Relaxed structures: In3BAsSb3

In In3BAsSb3, every As atom was replaced by N or P. Each began in the structure of In3BAsSb3, and the atoms and the lattice relaxed within its symmetry.

In3BAsSb3 (R3m), relaxed in SG4 (VASP):
{"group": "R3m", "cell": {"a": 4.284, "c": 43.059}, "sites": [["As", "3a", 0, 0, 0.0592], ["B", "3a", 0, 0, 0.2519], ["In", "3a", 0, 0, 0.506], ["In", "3a", 0, 0, 0.7468], ["In", "3a", 0, 0, 0.9986], ["Sb", "3a", 0, 0, 0.3046], ["Sb", "3a", 0, 0, 0.5711], ["Sb", "3a", 0, 0, 0.8118]]}

In3BAsSb3 (R3m), relaxed in r2SCAN+SOC (our DFT code):
{"group": "R3m", "cell": {"a": 4.332, "c": 43.166}, "sites": [["As", "3a", 0, 0, 0.0593], ["B", "3a", 0, 0, 0.2526], ["In", "3a", 0, 0, 0.5052], ["In", "3a", 0, 0, 0.7466], ["In", "3a", 0, 0, 0.9986], ["Sb", "3a", 0, 0, 0.3053], ["Sb", "3a", 0, 0, 0.5706], ["Sb", "3a", 0, 0, 0.8119]]}

In3BAsSb3 (R3m), relaxed in AM05 (SIESTA):
{"group": "R3m", "cell": {"a": 4.337, "c": 43.29}, "sites": [["As", "3a", 0, 0, 0.9407], ["B", "3a", 0, 0, 0.7477], ["In", "3a", 0, 0, 0.0015], ["In", "3a", 0, 0, 0.2532], ["In", "3a", 0, 0, 0.4947], ["Sb", "3a", 0, 0, 0.188], ["Sb", "3a", 0, 0, 0.4293], ["Sb", "3a", 0, 0, 0.695]]}

In3BNSb3 (R3m), relaxed in PBEsol (our DFT code):
{"group": "R3m", "cell": {"a": 4.001, "c": 42.61}, "sites": [["B", "3a", 0, 0, 0.2549], ["In", "3a", 0, 0, 0.009], ["In", "3a", 0, 0, 0.5059], ["In", "3a", 0, 0, 0.7368], ["N", "3a", 0, 0, 0.059], ["Sb", "3a", 0, 0, 0.3078], ["Sb", "3a", 0, 0, 0.5719], ["Sb", "3a", 0, 0, 0.8048]]}

In3BNSb3 (R3m), relaxed in r2SCAN+SOC (our DFT code):
{"group": "R3m", "cell": {"a": 4.059, "c": 42.374}, "sites": [["B", "3a", 0, 0, 0.2549], ["In", "3a", 0, 0, 0.0085], ["In", "3a", 0, 0, 0.505], ["In", "3a", 0, 0, 0.7371], ["N", "3a", 0, 0, 0.0589], ["Sb", "3a", 0, 0, 0.3085], ["Sb", "3a", 0, 0, 0.5717], ["Sb", "3a", 0, 0, 0.8053]]}

In3BNSb3 (R3m), relaxed in HSE06 (our DFT code):
{"group": "R3m", "cell": {"a": 4.037, "c": 42.388}, "sites": [["B", "3a", 0, 0, 0.255], ["In", "3a", 0, 0, 0.0085], ["In", "3a", 0, 0, 0.5053], ["In", "3a", 0, 0, 0.7371], ["N", "3a", 0, 0, 0.0587], ["Sb", "3a", 0, 0, 0.3083], ["Sb", "3a", 0, 0, 0.5718], ["Sb", "3a", 0, 0, 0.8054]]}

In3BNSb3 (R3m), relaxed in AM05 (SIESTA):
{"group": "R3m", "cell": {"a": 4.065, "c": 42.62}, "sites": [["B", "3a", 0, 0, 0.7452], ["In", "3a", 0, 0, 0.263], ["In", "3a", 0, 0, 0.4946], ["In", "3a", 0, 0, 0.9915], ["N", "3a", 0, 0, 0.9411], ["Sb", "3a", 0, 0, 0.1947], ["Sb", "3a", 0, 0, 0.4282], ["Sb", "3a", 0, 0, 0.6918]]}

In3BPSb3 (R3m), relaxed in PBEsol (our DFT code):
{"group": "R3m", "cell": {"a": 4.254, "c": 42.702}, "sites": [["B", "3a", 0, 0, 0.2526], ["In", "3a", 0, 0, 0.0002], ["In", "3a", 0, 0, 0.5054], ["In", "3a", 0, 0, 0.745], ["P", "3a", 0, 0, 0.0593], ["Sb", "3a", 0, 0, 0.3056], ["Sb", "3a", 0, 0, 0.5711], ["Sb", "3a", 0, 0, 0.8107]]}

In3BPSb3 (R3m), relaxed in SG4 (VASP):
{"group": "R3m", "cell": {"a": 4.238, "c": 42.742}, "sites": [["B", "3a", 0, 0, 0.7476], ["In", "3a", 0, 0, 0.255], ["In", "3a", 0, 0, 0.4943], ["In", "3a", 0, 0, 0.9996], ["P", "3a", 0, 0, 0.9407], ["Sb", "3a", 0, 0, 0.1895], ["Sb", "3a", 0, 0, 0.4287], ["Sb", "3a", 0, 0, 0.6946]]}

In3BPSb3 (R3m), relaxed in r2SCAN+SOC (our DFT code):
{"group": "R3m", "cell": {"a": 4.288, "c": 42.86}, "sites": [["B", "3a", 0, 0, 0.747], ["In", "3a", 0, 0, 0.255], ["In", "3a", 0, 0, 0.4951], ["In", "3a", 0, 0, 0.9998], ["P", "3a", 0, 0, 0.9406], ["Sb", "3a", 0, 0, 0.1893], ["Sb", "3a", 0, 0, 0.4292], ["Sb", "3a", 0, 0, 0.694]]}

In3BPSb3 (R3m), relaxed in HSE06 (our DFT code):
{"group": "R3m", "cell": {"a": 4.276, "c": 42.788}, "sites": [["B", "3a", 0, 0, 0.747], ["In", "3a", 0, 0, 0.2549], ["In", "3a", 0, 0, 0.4951], ["In", "3a", 0, 0, 0.9999], ["P", "3a", 0, 0, 0.9407], ["Sb", "3a", 0, 0, 0.1892], ["Sb", "3a", 0, 0, 0.4292], ["Sb", "3a", 0, 0, 0.694]]}

In3BPSb3 (R3m), relaxed in AM05 (SIESTA):
{"group": "R3m", "cell": {"a": 4.293, "c": 42.956}, "sites": [["B", "3a", 0, 0, 0.2527], ["In", "3a", 0, 0, 0.0001], ["In", "3a", 0, 0, 0.5051], ["In", "3a", 0, 0, 0.7451], ["P", "3a", 0, 0, 0.0594], ["Sb", "3a", 0, 0, 0.3059], ["Sb", "3a", 0, 0, 0.5709], ["Sb", "3a", 0, 0, 0.8108]]}

In3BPSb3 (R3m), held on the lattice of In3BAsSb3, relaxed in r2SCAN (our DFT code):
{"group": "R3m", "cell": {"a": 4.333, "c": 43.171}, "sites": [["B", "3a", 0, 0, 0.2533], ["In", "3a", 0, 0, 0.5047], ["In", "3a", 0, 0, 0.745], ["In", "3a", 0, 0, 0], ["P", "3a", 0, 0, 0.0593], ["Sb", "3a", 0, 0, 0.3062], ["Sb", "3a", 0, 0, 0.5707], ["Sb", "3a", 0, 0, 0.8109]]}

In3BPSb3 (R3m), held on the lattice of In3BAsSb3, relaxed in PBEsol (our DFT code):
{"group": "R3m", "cell": {"a": 4.298, "c": 43.016}, "sites": [["B", "3a", 0, 0, 0.2529], ["In", "3a", 0, 0, 0.0001], ["In", "3a", 0, 0, 0.5052], ["In", "3a", 0, 0, 0.7449], ["P", "3a", 0, 0, 0.0593], ["Sb", "3a", 0, 0, 0.3058], ["Sb", "3a", 0, 0, 0.5711], ["Sb", "3a", 0, 0, 0.8108]]}

In3BPSb3 (R3m), held on the lattice of In3BAsSb3, relaxed in SG4 (VASP):
{"group": "R3m", "cell": {"a": 4.284, "c": 43.057}, "sites": [["B", "3a", 0, 0, 0.2526], ["In", "3a", 0, 0, 0.0003], ["In", "3a", 0, 0, 0.5055], ["In", "3a", 0, 0, 0.7449], ["P", "3a", 0, 0, 0.0592], ["Sb", "3a", 0, 0, 0.3056], ["Sb", "3a", 0, 0, 0.5713], ["Sb", "3a", 0, 0, 0.8107]]}

In3BPSb3 (R3m), held on the lattice of In3BAsSb3, relaxed in r2SCAN+SOC (our DFT code):
{"group": "R3m", "cell": {"a": 4.332, "c": 43.166}, "sites": [["B", "3a", 0, 0, 0.2532], ["In", "3a", 0, 0, 0], ["In", "3a", 0, 0, 0.5047], ["In", "3a", 0, 0, 0.7449], ["P", "3a", 0, 0, 0.0593], ["Sb", "3a", 0, 0, 0.3062], ["Sb", "3a", 0, 0, 0.5708], ["Sb", "3a", 0, 0, 0.8109]]}

In3BPSb3 (R3m), held on the lattice of In3BAsSb3, relaxed in HSE06 (our DFT code):
{"group": "R3m", "cell": {"a": 4.32, "c": 43.11}, "sites": [["B", "3a", 0, 0, 0.2533], ["In", "3a", 0, 0, 0.5047], ["In", "3a", 0, 0, 0.745], ["In", "3a", 0, 0, 0.9999], ["P", "3a", 0, 0, 0.0592], ["Sb", "3a", 0, 0, 0.3062], ["Sb", "3a", 0, 0, 0.5708], ["Sb", "3a", 0, 0, 0.8109]]}

In3BPSb3 (R3m), held on the lattice of In3BAsSb3, relaxed in AM05 (SIESTA):
{"group": "R3m", "cell": {"a": 4.337, "c": 43.289}, "sites": [["B", "3a", 0, 0, 0.253], ["In", "3a", 0, 0, 0], ["In", "3a", 0, 0, 0.5049], ["In", "3a", 0, 0, 0.745], ["P", "3a", 0, 0, 0.0593], ["Sb", "3a", 0, 0, 0.306], ["Sb", "3a", 0, 0, 0.5709], ["Sb", "3a", 0, 0, 0.8109]]}
